Relaxed structures: CGeSi6

Films of CGeSi6 with (11-20) faces were cut to different thicknesses. Each has the bulk's composition, and bare surfaces. Indices refer to the conventional cell of the ordered crystal (P3m1). The in-plane lattice was held at the bulk's, and all atoms relaxed.

CGeSi6 (P3m1), relaxed in PBE (GPAW):
{"group": "P3m1", "cell": {"a": 3.697, "c": 12.35}, "sites": [["C", "1c", "2/3", "1/3", 0.0341], ["Ge", "1b", "1/3", "2/3", 0.4589], ["Si", "1b", "1/3", "2/3", 0.2639], ["Si", "1b", "1/3", "2/3", 0.798], ["Si", "1b", "1/3", "2/3", 0.9904], ["Si", "1c", "2/3", "1/3", 0.191], ["Si", "1c", "2/3", "1/3", 0.5363], ["Si", "1c", "2/3", "1/3", 0.7274]]}

The (11-20) surface of CGeSi6 (P3m1), 3.7 Å film, relaxed in PBE (GPAW):
16
Lattice="12.3437 0 0 0 6.4046 0 0 0 14.8447" pbc="T T F"
Si 2.427 0.853 6.22
Si 8.936 0.918 6.162
Si 5.593 5.318 6.167
Ge 6.741 0.764 7.11
Si 0.335 0.909 7.21
Si 3.505 5.464 7.187
C 11.83 2.506 7.439
Si 10.007 5.685 7.368
C 11.83 5.708 7.405
Si 10.007 2.483 7.476
Si 0.335 4.111 7.635
Si 3.505 2.261 7.658
Ge 6.741 3.966 7.734
Si 2.427 4.055 8.625
Si 5.593 2.116 8.678
Si 8.936 4.12 8.683

The (11-20) surface of CGeSi6 (P3m1), 5.5 Å film, relaxed in PBE (GPAW):
24
Lattice="12.3437 0 0 0 6.4046 0 0 0 16.6894" pbc="T T F"
Si 2.479 1.237 6.096
Si 9.132 1.272 6.119
Si 5.649 5.095 6.071
Ge 6.832 0.697 6.736
Si 3.525 5.698 6.948
Si 9.923 5.681 6.972
Si 0.408 0.837 7.138
C 11.744 5.609 7.499
Si 3.298 1.749 8.345
Si 9.931 1.923 8.345
Si 5.666 2.097 8.345
C 11.856 2.166 8.345
Si 0.17 4.044 8.345
Si 2.53 4.073 8.345
Si 8.843 4.097 8.345
Ge 6.446 4.453 8.345
C 11.744 5.609 9.19
Si 0.408 0.837 9.552
Si 3.525 5.698 9.741
Si 9.923 5.681 9.718
Ge 6.832 0.697 9.953
Si 2.479 1.237 10.593
Si 9.132 1.272 10.57
Si 5.649 5.095 10.618

The (11-20) surface of CGeSi6 (P3m1), 7.4 Å film, relaxed in PBE (GPAW):
32
Lattice="12.3437 0 0 0 6.4046 0 0 0 18.5341" pbc="T T F"
Si 2.365 1.228 6.063
Si 9.146 1.167 6.055
Si 5.571 5.182 6.091
Ge 6.869 0.679 6.67
Si 3.432 5.741 6.872
Si 10.066 5.659 6.973
Si 0.375 0.819 7.233
C 11.843 5.602 7.285
Si 3.354 2.003 8.134
Si 9.932 1.969 8.197
Si 5.728 2.095 8.23
Ge 6.583 4.344 8.224
C 11.874 2.137 8.333
Si 9.01 4.141 8.376
Si 2.51 4.214 8.398
Si 0.093 4.258 8.48
Si 2.51 1.012 10.136
Si 0.093 1.056 10.055
Si 9.01 0.938 10.159
C 11.874 5.339 10.201
Ge 6.583 1.142 10.31
Si 9.932 5.171 10.337
Si 5.728 5.297 10.304
Si 3.354 5.205 10.401
C 11.843 2.4 11.249
Si 0.375 4.022 11.301
Si 10.066 2.456 11.561
Si 3.432 2.539 11.662
Ge 6.869 3.881 11.864
Si 5.571 1.979 12.443
Si 2.365 4.431 12.471
Si 9.146 4.369 12.479

The (11-20) surface of CGeSi6 (P3m1), 9.2 Å film, relaxed in PBE (GPAW):
40
Lattice="12.3437 0 0 0 6.4046 0 0 0 20.3788" pbc="T T F"
Si 5.571 5.218 6.019
Si 9.199 1.194 6.083
Si 2.304 1.271 6.121
Ge 6.898 0.694 6.635
Si 3.43 5.773 6.826
Si 10.096 5.664 6.957
C 11.851 5.604 7.344
Si 0.39 0.804 7.372
Ge 6.581 4.36 8.133
Si 3.351 2.021 8.163
Si 5.729 2.12 8.162
Si 9.957 1.971 8.257
Si 8.995 4.119 8.273
Si 2.485 4.213 8.284
C 11.898 2.157 8.519
Si 0.098 4.256 8.551
Si 9.053 0.967 10.189
Si 2.534 1.071 10.189
Ge 6.62 1.121 10.189
Si 0.095 1.187 10.189
C 11.859 5.091 10.189
Si 9.917 5.183 10.189
Si 3.383 5.284 10.189
Si 5.745 5.312 10.189
Si 0.098 4.256 11.828
C 11.898 2.157 11.86
Si 9.957 1.971 12.122
Si 8.995 4.119 12.106
Si 2.485 4.213 12.095
Si 3.351 2.021 12.216
Si 5.729 2.12 12.217
Ge 6.581 4.36 12.246
Si 0.39 0.804 13.006
C 11.851 5.604 13.035
Si 10.096 5.664 13.421
Si 3.43 5.773 13.552
Ge 6.898 0.694 13.744
Si 9.199 1.194 14.296
Si 2.304 1.271 14.257
Si 5.571 5.218 14.36
